Relaxed structures: La2MoO6

In La2MoO6, one O atom in 24 (4-fold site) was replaced by P, S or Se. All runs used one cell of 36 atoms, in which the atoms and the lattice relaxed.

La2MoO6 (I41/acd), relaxed in r2SCAN:
{"group": "I4_1/acd", "origin": 2, "cell": {"a": 5.8, "c": 32.12}, "sites": [["La", "16d", 0, 0.25, 0.0385], ["Mo", "8a", 0, 0.25, 0.375], ["O", "16e", 0.2439, 0, 0.75], ["O", "32g", 0.1667, 0.0815, 0.3398]]}

La2MoO6 (I41/acd), relaxed in r2SCAN+rVV10:
{"group": "I4_1/acd", "origin": 2, "cell": {"a": 5.77, "c": 32.026}, "sites": [["La", "16d", 0, 0.25, 0.0387], ["Mo", "8a", 0, 0.25, 0.375], ["O", "16e", 0.2442, 0, 0.75], ["O", "32g", 0.1678, 0.0806, 0.3397]]}

P substituting for O (4-fold site) in La2MoO6 (I41/acd), 1 in 24, spin-polarized, relaxed in r2SCAN:
36
Lattice="0 -5.9393 0.1635 -5.7323 0 0 2.8661 -2.5181 -16.158" pbc="T T T"
Mo -2.818 -2.806 -16.097
Mo -0.021 -5.628 -16.001
O -1.805 -3.768 -14.983
O 1.012 -4.653 -14.898
O 1.967 -7.733 -14.835
O -0.948 -6.622 -14.843
La 0.032 -2.667 -13.331
La -2.845 -5.636 -13.239
O -1.412 -4.161 -12.057
O 1.455 -4.065 -12.053
O -1.412 -7.136 -11.979
O 1.454 -7.041 -11.976
La -2.834 -2.595 -10.865
La 0.021 -5.565 -10.793
O -3.814 -4.58 -9.19
O -0.899 -3.468 -9.197
O 1.062 -1.494 -9.214
O -1.855 -6.548 -9.134
Mo 0.048 -2.456 -8.099
Mo -2.887 -5.573 -8.032
O -0.953 -1.51 -6.976
O -1.967 -4.445 -6.909
O 1.001 -3.452 -6.928
O -3.775 -6.479 -6.747
La -0.029 -5.284 -5.579
La -2.876 -2.859 -5.247
O -1.299 -1.372 -4.019
P 0.443 -1.372 -4.019
O -4.15 -4.342 -3.937
O -1.422 -4.342 -3.937
La -2.876 -5.825 -2.628
La -0.029 -3.399 -2.295
O -3.775 -2.205 -1.127
O -0.953 -1.234 -1.063
O -1.967 -4.238 -0.965
O -4.731 -5.231 -0.946

P substituting for O (4-fold site) in La2MoO6 (I41/acd), 1 in 24, spin-polarized, relaxed in PBEsol (doubtful):
36
Lattice="0 -5.8714 0.1623 -5.6666 0 0 2.8333 -2.4903 -16.0673" pbc="T T T"
Mo -2.778 -2.811 -16.007
Mo -0.032 -5.525 -15.905
O -1.731 -3.767 -14.891
O -0.955 -6.532 -14.769
O 1.044 -4.585 -14.817
O 1.955 -7.663 -14.736
La 0.043 -2.638 -13.258
La -2.802 -5.574 -13.171
O -1.387 -4.107 -11.989
O 1.447 -4.027 -11.983
O -1.386 -7.048 -11.915
O 1.446 -6.968 -11.909
La -2.791 -2.565 -10.802
La 0.031 -5.501 -10.728
O -0.878 -3.412 -9.163
O 1.102 -1.437 -9.17
O -1.789 -6.49 -9.081
O -3.789 -4.543 -9.129
Mo 0.055 -2.392 -8.054
Mo -2.865 -5.55 -7.993
O -1.953 -4.422 -6.896
O 0.981 -3.404 -6.874
O -0.964 -1.472 -6.912
O -3.773 -6.423 -6.701
La -0.042 -5.221 -5.538
La -2.86 -2.814 -5.21
O -1.284 -1.357 -3.997
P 0.466 -1.357 -3.997
O -4.133 -4.292 -3.915
O -1.435 -4.292 -3.915
La -2.86 -5.77 -2.62
La -0.042 -3.363 -2.292
O -3.773 -2.162 -1.13
O -0.964 -1.241 -1.082
O -4.686 -5.18 -0.957
O -1.953 -4.162 -0.935

P substituting for O (4-fold site) in La2MoO6 (I41/acd), 1 in 24, spin-polarized, relaxed in r2SCAN+rVV10:
36
Lattice="0 -5.8966 0.1548 -5.6959 0 0 2.848 -2.5219 -16.0936" pbc="T T T"
Mo -2.806 -2.847 -16.035
Mo -0.033 -5.545 -15.948
O -1.747 -3.817 -14.953
O 1.054 -4.595 -14.859
O 1.985 -7.719 -14.764
O -0.919 -6.563 -14.784
La 0.035 -2.66 -13.288
La -2.826 -5.615 -13.201
O -1.404 -4.141 -12.018
O 1.445 -4.056 -12.008
O -1.403 -7.098 -11.939
O 1.444 -7.012 -11.929
La -2.813 -2.597 -10.814
La 0.022 -5.539 -10.746
O -3.767 -4.591 -9.162
O -0.863 -3.435 -9.183
O -1.794 -6.559 -9.087
O 1.101 -1.44 -9.148
Mo 0.041 -2.41 -8.066
Mo -2.881 -5.609 -7.999
O -1.973 -4.442 -6.912
O 0.99 -3.432 -6.926
O -0.98 -1.515 -6.91
O -3.759 -6.482 -6.672
La -0.045 -5.244 -5.565
La -2.87 -2.829 -5.25
O -1.316 -1.368 -4.004
P 0.418 -1.368 -4.004
O -4.14 -4.316 -3.927
O -1.429 -4.316 -3.927
La -2.87 -5.803 -2.603
La -0.045 -3.388 -2.289
O -3.759 -2.149 -1.181
O -0.98 -1.22 -1.098
O -4.706 -5.2 -0.927
O -1.973 -4.19 -0.941

S substituting for O (4-fold site) in La2MoO6 (I41/acd), 1 in 24, relaxed in r2SCAN:
36
Lattice="0 -5.9111 0.0402 -5.9018 0 0 2.9509 -2.8448 -16.0902" pbc="T T T"
Mo -0.003 -5.844 -15.991
Mo -2.936 -2.906 -16.027
O 1.967 -7.832 -14.893
O -0.982 -6.814 -14.866
O 0.984 -4.871 -14.876
O -1.966 -3.849 -14.87
La -2.943 -5.835 -13.252
La 0.008 -2.88 -13.274
O 1.484 -4.301 -12.052
O -1.467 -7.355 -12.033
O 1.484 -7.256 -12.041
O -1.466 -4.4 -12.044
La -2.943 -2.865 -10.852
La 0.008 -5.821 -10.833
O 0.985 -1.896 -9.256
O -1.967 -6.785 -9.21
O -3.933 -4.842 -9.219
O -0.984 -3.824 -9.192
Mo -2.954 -5.812 -8.094
Mo 0.014 -2.839 -8.098
O -3.932 -6.784 -6.998
O 0.969 -3.831 -6.965
O -0.96 -1.85 -6.986
O -1.983 -4.832 -6.945
La -0.081 -5.672 -5.399
La -2.826 -2.978 -5.3
O -4.364 -4.406 -3.997
O -1.421 -4.406 -3.997
S -4.584 -1.45 -4.018
O -1.607 -1.45 -4.018
La -2.826 -5.834 -2.695
La -0.081 -3.139 -2.596
O -1.983 -3.98 -1.05
O -4.933 -4.98 -1.03
O -3.932 -2.028 -0.997
O -0.96 -1.05 -1.049

S substituting for O (4-fold site) in La2MoO6 (I41/acd), 1 in 24, relaxed in PBEsol:
36
Lattice="0 -5.8465 0.031 -5.84 0 0 2.92 -2.8378 -15.9893" pbc="T T T"
Mo -0.009 -5.787 -15.898
Mo -2.903 -2.887 -15.929
O 1.938 -7.747 -14.804
O -0.986 -6.763 -14.773
O 0.981 -4.816 -14.78
O -1.936 -3.834 -14.768
La -2.913 -5.787 -13.178
La 0.007 -2.865 -13.195
O -1.453 -7.283 -11.965
O 1.468 -7.204 -11.974
O -1.452 -4.361 -11.971
O 1.466 -4.281 -11.98
La 0.007 -5.778 -10.767
La -2.913 -2.853 -10.781
O -1.939 -6.749 -9.165
O -3.906 -4.801 -9.172
O 0.984 -1.885 -9.208
O -0.982 -3.818 -9.141
Mo -2.929 -5.778 -8.047
Mo 0.017 -2.831 -8.047
O -3.908 -6.752 -6.949
O -1.957 -4.799 -6.895
O 0.972 -3.824 -6.913
O -0.962 -1.848 -6.93
La -0.087 -5.641 -5.359
La -2.794 -2.965 -5.283
O -4.33 -4.363 -3.978
O -1.417 -4.363 -3.978
S -4.495 -1.44 -3.993
O -1.553 -1.44 -3.993
La -2.794 -5.762 -2.673
La -0.087 -3.086 -2.597
O -1.957 -3.928 -1.061
O -0.962 -1.033 -1.057
O -4.868 -4.903 -1.043
O -3.908 -1.975 -1.007

S substituting for O (4-fold site) in La2MoO6 (I41/acd), 1 in 24, relaxed in r2SCAN+rVV10:
36
Lattice="0 -5.8773 0.0345 -5.8707 0 0 2.9354 -2.8436 -16.0408" pbc="T T T"
Mo -2.916 -2.906 -15.979
Mo -0.011 -5.81 -15.946
O 1.961 -7.797 -14.85
O -0.987 -6.788 -14.825
O 0.982 -4.843 -14.83
O -1.945 -3.853 -14.824
La -2.927 -5.813 -13.221
La 0.009 -2.874 -13.239
O -1.46 -7.321 -12.001
O 1.476 -7.23 -12.009
O -1.459 -4.382 -12.009
O 1.476 -4.291 -12.017
La 0.008 -5.799 -10.797
La -2.926 -2.861 -10.813
O -1.953 -6.769 -9.188
O -3.922 -4.825 -9.193
O -0.974 -3.815 -9.168
O 0.991 -1.881 -9.228
Mo -2.946 -5.802 -8.072
Mo 0.02 -2.829 -8.073
O -3.919 -6.774 -6.968
O -0.962 -1.847 -6.961
O -1.973 -4.816 -6.934
O 0.974 -3.822 -6.942
La -0.089 -5.657 -5.382
La -2.814 -2.97 -5.3
O -4.349 -4.384 -3.989
O -1.424 -4.384 -3.989
S -4.543 -1.446 -4.006
O -1.58 -1.446 -4.006
La -2.814 -5.799 -2.677
La -0.089 -3.112 -2.595
O -0.962 -1.044 -1.051
O -4.897 -4.947 -1.035
O -1.973 -3.953 -1.044
O -3.919 -1.994 -1.009

Se substituting for O (4-fold site) in La2MoO6 (I41/acd), 1 in 24, relaxed in r2SCAN:
36
Lattice="-0.0067 -5.9448 0.194 -5.8813 -0.0049 0.0688 3.1282 -2.4447 -16.354" pbc="T T T"
Mo 0.042 -5.647 -16.11
Mo -2.721 -2.588 -16.145
O -0.932 -6.615 -14.966
O 1.024 -4.668 -15.015
O -1.765 -3.542 -14.983
O 2.135 -7.539 -14.948
La 0.173 -2.552 -13.444
La -2.778 -5.525 -13.309
O -1.28 -4.05 -12.166
O 1.656 -3.942 -12.225
O -1.283 -7.015 -12.075
O 1.655 -6.91 -12.114
La -2.739 -2.47 -10.989
La 0.193 -5.441 -10.935
O 1.213 -1.501 -9.459
O -1.798 -6.344 -9.27
O -3.72 -4.366 -9.331
O -0.786 -3.426 -9.346
Mo 0.259 -2.437 -8.282
Mo -2.73 -5.303 -8.181
O -0.675 -1.367 -7.248
O 1.217 -3.403 -7.105
O -3.728 -6.189 -7.047
O -1.704 -4.346 -7.037
La 0.186 -5.249 -5.634
La -2.756 -3.111 -5.034
Se 0.777 -1.596 -4.378
O -1.35 -4.717 -3.911
O -4.22 -4.533 -3.904
O -2.035 -2.03 -3.248
La -2.998 -6.023 -2.511
La -0.224 -3.301 -2.369
O -4.957 -5.186 -0.884
O -2.087 -4.202 -0.868
O -4.068 -2.248 -0.874
O -0.984 -1.189 -0.824

Se substituting for O (4-fold site) in La2MoO6 (I41/acd), 1 in 24, relaxed in PBEsol:
36
Lattice="0.0087 -5.8846 0.2065 -5.8106 0.0101 0.0629 3.0813 -2.3909 -16.2708" pbc="T T T"
Mo -2.67 -2.503 -16.056
Mo 0.03 -5.591 -16.028
O -0.955 -6.561 -14.878
O 1.002 -4.613 -14.929
O -1.733 -3.48 -14.897
O 2.1 -7.431 -14.844
La 0.162 -2.496 -13.381
La -2.743 -5.433 -13.243
O 1.632 -3.883 -12.167
O -1.269 -3.962 -12.101
O -1.264 -6.897 -12.009
O 1.639 -6.819 -12.037
La 0.189 -5.349 -10.871
La -2.717 -2.403 -10.937
O 1.175 -1.474 -9.428
O -3.69 -4.246 -9.307
O -0.826 -3.405 -9.29
O -1.765 -6.235 -9.22
Mo 0.243 -2.41 -8.239
Mo -2.679 -5.16 -8.15
O -0.669 -1.323 -7.203
O 1.226 -3.349 -7.055
O -3.686 -6.056 -7.035
O -1.65 -4.238 -6.965
La 0.195 -5.18 -5.604
La -2.707 -3.074 -4.99
Se 0.76 -1.585 -4.38
O -1.336 -4.676 -3.881
O -4.18 -4.469 -3.857
O -1.994 -2.005 -3.214
La -2.958 -5.95 -2.49
La -0.195 -3.275 -2.351
O -4.852 -5.106 -0.894
O -2.029 -4.182 -0.865
O -4.013 -2.226 -0.877
O -0.947 -1.185 -0.803

Se substituting for O (4-fold site) in La2MoO6 (I41/acd), 1 in 24, relaxed in r2SCAN+rVV10:
36
Lattice="0.0049 -5.8995 0.1869 -5.8412 0.0067 0.0669 3.1069 -2.4505 -16.3141" pbc="T T T"
Mo 0.048 -5.608 -16.079
Mo -2.705 -2.59 -16.108
O 1.029 -4.644 -14.969
O -1.749 -3.554 -14.954
O 2.126 -7.51 -14.912
O -0.932 -6.585 -14.947
La 0.173 -2.545 -13.42
La -2.753 -5.488 -13.291
O 1.647 -3.931 -12.195
O -1.267 -6.967 -12.059
O 1.651 -6.879 -12.087
O -1.271 -4.023 -12.14
La -2.718 -2.457 -10.958
La 0.199 -5.412 -10.903
O 1.207 -1.466 -9.427
O -1.764 -6.321 -9.255
O -3.693 -4.347 -9.308
O -0.771 -3.41 -9.337
Mo 0.253 -2.414 -8.26
Mo -2.701 -5.284 -8.163
O -0.698 -1.367 -7.214
O 1.229 -3.376 -7.097
O -3.683 -6.164 -7.005
O -1.674 -4.307 -7.041
La 0.197 -5.203 -5.626
La -2.713 -3.066 -5.043
Se 0.76 -1.602 -4.392
O -1.338 -4.695 -3.911
O -4.187 -4.485 -3.888
O -2.022 -2.024 -3.234
La -2.974 -5.978 -2.502
La -0.203 -3.289 -2.367
O -4.91 -5.138 -0.896
O -2.06 -4.168 -0.861
O -4.028 -2.198 -0.895
O -0.992 -1.189 -0.828
